Relaxed structures: SiC

Hydrostatic pressure was applied to SiC. The atoms and the lattice relaxed at each pressure.

SiC (P63mc), at 1.5 GPa, relaxed in PBEsol (GPAW):
{"group": "P6_3mc", "cell": {"a": 3.075, "c": 5.046}, "sites": [["C", "2b", "1/3", "2/3", 0.8754], ["Si", "2b", "1/3", "2/3", 0.4996]]}

SiC (P63mc), at 1.5 GPa, relaxed in PBE (VASP):
{"group": "P6_3mc", "cell": {"a": 3.084, "c": 5.061}, "sites": [["C", "2b", "1/3", "2/3", 0.8754], ["Si", "2b", "1/3", "2/3", 0.4996]]}

SiC (P63mc), at 3 GPa, relaxed in PBEsol (GPAW):
{"group": "P6_3mc", "cell": {"a": 3.068, "c": 5.035}, "sites": [["C", "2b", "1/3", "2/3", 0.8754], ["Si", "2b", "1/3", "2/3", 0.4996]]}

SiC (P63mc), at 3 GPa, relaxed in PBE (VASP):
{"group": "P6_3mc", "cell": {"a": 3.077, "c": 5.049}, "sites": [["C", "2b", "1/3", "2/3", 0.8754], ["Si", "2b", "1/3", "2/3", 0.4996]]}

SiC (P63mc), at 6 GPa, relaxed in PBEsol (GPAW):
{"group": "P6_3mc", "cell": {"a": 3.055, "c": 5.014}, "sites": [["C", "2b", "1/3", "2/3", 0.8754], ["Si", "2b", "1/3", "2/3", 0.4996]]}

SiC (P63mc), at 6 GPa, relaxed in PBE (VASP):
{"group": "P6_3mc", "cell": {"a": 3.064, "c": 5.027}, "sites": [["C", "2b", "1/3", "2/3", 0.8754], ["Si", "2b", "1/3", "2/3", 0.4996]]}
